Computed properties of MgTaOs2C4 (P4mm)

This crystal was modelled from MgTiOs2C4 (P4mm; itself made from ScCoC2 by substitution) by replacing Ti by Hf, then replacing Hf by Ta.

Method
VASP relaxed the cell in PBE, with PBE PAW potentials (C, Mg, Ta_pv, Os), a 520 eV cutoff, Gaussian smearing of 0.1 eV. A copy was also relaxed with the machine-learned potential PET-OMAD-S.

Computing times, on virtual CPUs of a shared server
Method | k-points | One run
PBE (VASP) | 10×10×5 | 1.8 min on 1 CPU
r2SCAN (VASP) | 10×10×5 | 4.8 min on 1 CPU
PET-OMAD-S | n/a | under 1 s on 1 CPU
One run is the wall time to compute the 8-atom cell from scratch, at fixed geometry with those k-points, plus any analysis of its bands, orbitals and charges, which differs between methods.

A machine-learned potential finds that this structure, once disturbed, distorts and gains at least 49 meV per atom. The density of states is a broadened average over interpolated bands, and can be 20% or more from the value at the Fermi level itself. The formation energy's elemental references include diamond-cubic C.

Structure
The crystal is tetragonal, P4mm (No. 99), with a = 3.619 Å, c = 7.344 Å. Its sites are C 1a (0, 0, 0.156), 1b (1/2, 1/2, 0.655), 1b (1/2, 1/2, 0.853), 1a (0, 0, 0.354); Mg 1b (1/2, 1/2, 0.360); Ta 1a (0, 0, 0.614); Os 2c (0, 1/2, 0.004).

Properties
Method | Formation energy (eV/atom) | Volume per atom (Å³) | Density of states at E_F (states/eV per atom)
PBE | 0.492 | 12.02 | 0.30
PET-OMAD-S | 0.562 | 11.58 | n/a

It has no band gap in PBE, and the states at the Fermi level are mainly Os d.

Stability
At 0 K, PET-OMAD-S finds it unstable, with imaginary vibration at the zone centre (down to 25i cm⁻¹). In PBE it is unstable against its elements.